Monoclinic Ga6AlN2As5 from first principles

Ga6AlN2As5 was modelled from Ga6AlP2As5 (Cm; itself made from GaAs by substitution) by replacing P by N.

Method
PBE: plane-wave DFT (VASP), gave the structure
PET-OMAD-S: machine-learned potential, relaxed for itself

Computing times, on virtual CPUs of a shared server
Method | k-points | One run
PBE (VASP) | 6×6×3 | 3.6 min on 4 CPUs
PBEsol0 (VASP) | 3×3×2 | 9 min on 8 CPUs
PET-OMAD-S | n/a | under 1 s on 1 CPU
One run is the wall time to compute the 14-atom cell from scratch, at fixed geometry with those k-points, plus any analysis of its bands, orbitals and charges, which differs between methods.

A review of the runs doubts the band gap from PBEsol0 (VASP), as the step to a band edge, which was taken from another method's bands, may not hold here.

Structure
data_Ga6AlN2As5
_symmetry_space_group_name_H-M 'Cm'
_symmetry_Int_Tables_number 8
_cell_length_a 16.456
_cell_length_b 3.853
_cell_length_c 9.271
_cell_angle_alpha 90
_cell_angle_beta 110.82
_cell_angle_gamma 90
loop_
_atom_site_label
_atom_site_fract_x
_atom_site_fract_y
_atom_site_fract_z
Al1 0.2873 0 0.7954
N1 0.8546 0 0.3396
N2 0.2842 0 0.5871
Ga1 0.0022 0 0.0251
Ga2 0.4103 0 0.3079
Ga3 0.8385 0 0.5446
Ga4 0.7421 0 0.1595
Ga5 0.1591 0 0.4464
Ga6 0.5682 0 0.7236
As1 0.9854 0 0.7517
As2 0.4173 0 0.0434
As3 0.7228 0 0.8782
As4 0.1577 0 0.1829
As5 0.5704 0 0.4645

Al has 3 As at 2.45 to 2.52 and 1 N at 1.91 Å.

Properties
Formation energy (eV/atom): PBE gives −0.243, PET-OMAD-S gives −0.263
Volume per atom (Å³): PBE gives 19.62, PET-OMAD-S gives 18.75
Bulk modulus (GPa): PET-OMAD-S gives 80

It has no band gap in PBE.

Stability
At 0 K, PET-OMAD-S finds no imaginary vibration in a supercell of 28 atoms.